Relaxed structures: Li4RuIrO6

Biaxial strain was applied to Li4RuIrO6 in the (010) plane. Positive strain is tensile. Indices refer to the conventional cell of the ordered crystal (C2). The atoms and the rest of the lattice relaxed, so that the only stress is the imposed one.

Li4RuIrO6 (C2), +0.8% biaxial strain in the (010) plane, spin-polarized, relaxed in PBE (VASP):
{"group": "C2", "cell": {"a": 5.155, "b": 8.799, "c": 5.222, "beta": 109.24}, "sites": [["Ir", "2a", 0, 0.6663, 0], ["Li", "2a", 0, 0.0005, 0], ["Li", "2b", 0, 0.1598, 0.5], ["Li", "2b", 0, 0.5006, 0.5], ["Li", "2b", 0, 0.8383, 0.5], ["O", "4c", 0.2372, 0.4969, 0.239], ["O", "4c", 0.2433, 0.3294, 0.7668], ["O", "4c", 0.2459, 0.1738, 0.2343], ["Ru", "2a", 0, 0.3342, 0]]}

Li4RuIrO6 (C2), +1.6% biaxial strain in the (010) plane, spin-polarized, relaxed in PBE (VASP):
{"group": "C2", "cell": {"a": 5.196, "b": 8.758, "c": 5.263, "beta": 109.24}, "sites": [["Ir", "2a", 0, 0.666, 0], ["Li", "2a", 0, 0.0008, 0], ["Li", "2b", 0, 0.1602, 0.5], ["Li", "2b", 0, 0.5006, 0.5], ["Li", "2b", 0, 0.8374, 0.5], ["O", "4c", 0.2371, 0.4971, 0.2394], ["O", "4c", 0.2418, 0.3286, 0.7689], ["O", "4c", 0.2466, 0.1743, 0.2321], ["Ru", "2a", 0, 0.335, 0]]}

Li4RuIrO6 (C2), +2.4% biaxial strain in the (010) plane, spin-polarized, relaxed in PBE (VASP):
{"group": "C2", "cell": {"a": 5.237, "b": 8.718, "c": 5.304, "beta": 109.24}, "sites": [["Ir", "2a", 0, 0.6656, 0], ["Li", "2a", 0, 0.0012, 0], ["Li", "2b", 0, 0.1606, 0.5], ["Li", "2b", 0, 0.5009, 0.5], ["Li", "2b", 0, 0.8363, 0.5], ["O", "4c", 0.2369, 0.4973, 0.2398], ["O", "4c", 0.2403, 0.3277, 0.771], ["O", "4c", 0.2473, 0.1747, 0.2298], ["Ru", "2a", 0, 0.3359, 0]]}

Li4RuIrO6 (C2), +2.4% biaxial strain in the (010) plane, other dimensions held, spin-polarized, relaxed in PBE (VASP):
{"group": "C2", "cell": {"a": 5.237, "b": 8.845, "c": 5.304, "beta": 109.24}, "sites": [["Ir", "2a", 0, 0.6657, 0], ["Li", "2a", 0, 0.0012, 0], ["Li", "2b", 0, 0.1615, 0.5], ["Li", "2b", 0, 0.5006, 0.5], ["Li", "2b", 0, 0.8361, 0.5], ["O", "4c", 0.2327, 0.4971, 0.2377], ["O", "4c", 0.2416, 0.3266, 0.7721], ["O", "4c", 0.247, 0.1761, 0.2288], ["Ru", "2a", 0, 0.3354, 0]]}
